Relaxed structures: VInF3

In VInF3, every V atom was replaced by Nb or Ta. Each began in the structure of VInF3, and the atoms and the lattice relaxed within its symmetry.

VInF3 (Pm-3m), spin-polarized, relaxed in r2SCAN (VASP):
{"group": "Pm-3m", "cell": {"a": 4.179}, "sites": [["F", "3c", 0, 0.5, 0.5], ["In", "1a", 0, 0, 0], ["V", "1b", 0.5, 0.5, 0.5]]}

VInF3 (Pm-3m), spin-polarized, relaxed in PBEsol (GPAW):
{"group": "Pm-3m", "cell": {"a": 4.144}, "sites": [["F", "3c", 0, 0.5, 0.5], ["In", "1a", 0, 0, 0], ["V", "1b", 0.5, 0.5, 0.5]]}

VInF3 (Pm-3m), spin-polarized, relaxed in LDA (Quantum ESPRESSO):
{"group": "Pm-3m", "cell": {"a": 4.058}, "sites": [["F", "3c", 0, 0.5, 0.5], ["In", "1a", 0, 0, 0], ["V", "1b", 0.5, 0.5, 0.5]]}

NbInF3 (Pm-3m), unstable to distortion according to a learned potential, relaxed in PBEsol (GPAW) (doubtful: two programs disagree under PBEsol):
{"group": "Pm-3m", "cell": {"a": 4.244}, "sites": [["F", "3c", 0, 0.5, 0.5], ["In", "1a", 0, 0, 0], ["Nb", "1b", 0.5, 0.5, 0.5]]}

TaInF3 (Pm-3m), unstable to distortion according to a learned potential, relaxed in PBEsol (GPAW) (doubtful: a missing or small moment may come from starting with too little spin, or none):
{"group": "Pm-3m", "cell": {"a": 4.242}, "sites": [["F", "3c", 0, 0.5, 0.5], ["In", "1a", 0, 0, 0], ["Ta", "1b", 0.5, 0.5, 0.5]]}

TaInF3 (Pm-3m), unstable to distortion according to a learned potential, relaxed in LDA (Quantum ESPRESSO) (doubtful: a missing or small moment may come from starting with too little spin, or none):
{"group": "Pm-3m", "cell": {"a": 4.186}, "sites": [["F", "3c", 0, 0.5, 0.5], ["In", "1a", 0, 0, 0], ["Ta", "1b", 0.5, 0.5, 0.5]]}

NbInF3 (Pm-3m), held on the lattice of VInF3, relaxed in r2SCAN (VASP):
{"group": "Pm-3m", "cell": {"a": 4.179}, "sites": [["F", "3c", 0, 0.5, 0.5], ["In", "1a", 0, 0, 0], ["Nb", "1b", 0.5, 0.5, 0.5]]}

NbInF3 (Pm-3m), held on the lattice of VInF3, relaxed in PBEsol (GPAW):
{"group": "Pm-3m", "cell": {"a": 4.144}, "sites": [["F", "3c", 0, 0.5, 0.5], ["In", "1a", 0, 0, 0], ["Nb", "1b", 0.5, 0.5, 0.5]]}

NbInF3 (Pm-3m), held on the lattice of VInF3, relaxed in LDA (Quantum ESPRESSO):
{"group": "Pm-3m", "cell": {"a": 4.059}, "sites": [["F", "3c", 0, 0.5, 0.5], ["In", "1a", 0, 0, 0], ["Nb", "1b", 0.5, 0.5, 0.5]]}
